Relaxed structures: P

In a sheet of pure P, every P atom was replaced by Cl, As or I. Each began in the structure of P, and the atoms and the in-plane lattice relaxed within its symmetry.

A sheet of P, relaxed in LDA (GPAW):
4
Lattice="3.2759 0 0 0 4.3653 0 0 0 15.1724" pbc="T T F"
P 1.638 0.352 6.528
P 0 1.83 6.528
P 0 2.535 8.644
P 1.638 4.013 8.644

A sheet of P, relaxed in PBE+D3 (VASP):
4
Lattice="3.2963 0 0 0 4.5907 0 0 0 15.1724" pbc="T T F"
P 1.648 0.405 6.532
P 0 1.89 6.532
P 0 2.701 8.641
P 1.648 4.185 8.641

A sheet of P, relaxed in rev-vdW-DF2 (CP2K):
4
Lattice="3.3193 0 0 0 4.573 0 0 0 15.1724" pbc="T T F"
P 1.66 0.394 6.516
P 0 1.893 6.516
P 0 2.68 8.657
P 1.66 4.179 8.657

A sheet of Cl, unstable to distortion according to a learned potential, relaxed in LDA (GPAW):
4
Lattice="3.6967 0 0 0 3.4772 0 0 0 15.0369" pbc="T T F"
Cl 1.848 0 5.702
Cl 0 1.739 5.702
Cl 1.848 0 9.335
Cl 0 1.739 9.335

A sheet of Cl, unstable to distortion according to a learned potential, relaxed in PBE+D3 (VASP):
4
Lattice="3.7688 0 0 0 3.6047 0 0 0 15.0369" pbc="T T F"
Cl 1.884 0 5.575
Cl 0 1.802 5.575
Cl 1.884 0 9.462
Cl 0 1.802 9.462

A sheet of Cl, unstable to distortion according to a learned potential, relaxed in rev-vdW-DF2 (CP2K):
4
Lattice="3.7872 0 0 0 3.6325 0 0 0 15.0369" pbc="T T F"
Cl 1.894 0 5.682
Cl 0 1.816 5.682
Cl 1.894 0 9.355
Cl 0 1.816 9.355

A sheet of As, relaxed in LDA (GPAW):
4
Lattice="3.6895 0 0 0 4.3162 0 0 0 15.3448" pbc="T T F"
As 1.845 0.246 6.476
As 0 1.912 6.476
As 0 2.404 8.869
As 1.845 4.07 8.869

A sheet of As, relaxed in PBE+D3 (VASP) (doubtful: it relaxed to a cell whose proportions differ from the given one's by over 8%):
4
Lattice="3.6927 0 0 0 4.6935 0 0 0 15.3448" pbc="T T F"
As 1.846 0.325 6.469
As 0 2.022 6.469
As 0 2.672 8.876
As 1.846 4.369 8.876

A sheet of As, relaxed in rev-vdW-DF2 (CP2K):
4
Lattice="3.7169 0 0 0 4.692 0 0 0 15.3448" pbc="T T F"
As 1.858 0.317 6.458
As 0 2.029 6.458
As 0 2.663 8.887
As 1.858 4.375 8.887

A sheet of I, unstable to distortion according to a learned potential, relaxed in LDA (GPAW):
4
Lattice="4.1549 0 0 0 4.7516 0 0 0 15.7071" pbc="T T F"
I 2.077 0 5.742
I 0 2.376 5.742
I 2.077 0 9.965
I 0 2.376 9.965

A sheet of I, unstable to distortion according to a learned potential, relaxed in PBE+D3 (VASP):
4
Lattice="4.3307 0 0 0 4.7665 0 0 0 15.7071" pbc="T T F"
I 2.165 0 5.654
I 0 2.383 5.654
I 2.165 0 10.053
I 0 2.383 10.053

A sheet of I, unstable to distortion according to a learned potential, relaxed in rev-vdW-DF2 (CP2K):
4
Lattice="4.4418 0 0 0 4.8395 0 0 0 15.7071" pbc="T T F"
I 2.221 0 5.672
I 0 2.42 5.672
I 2.221 0 10.035
I 0 2.42 10.035
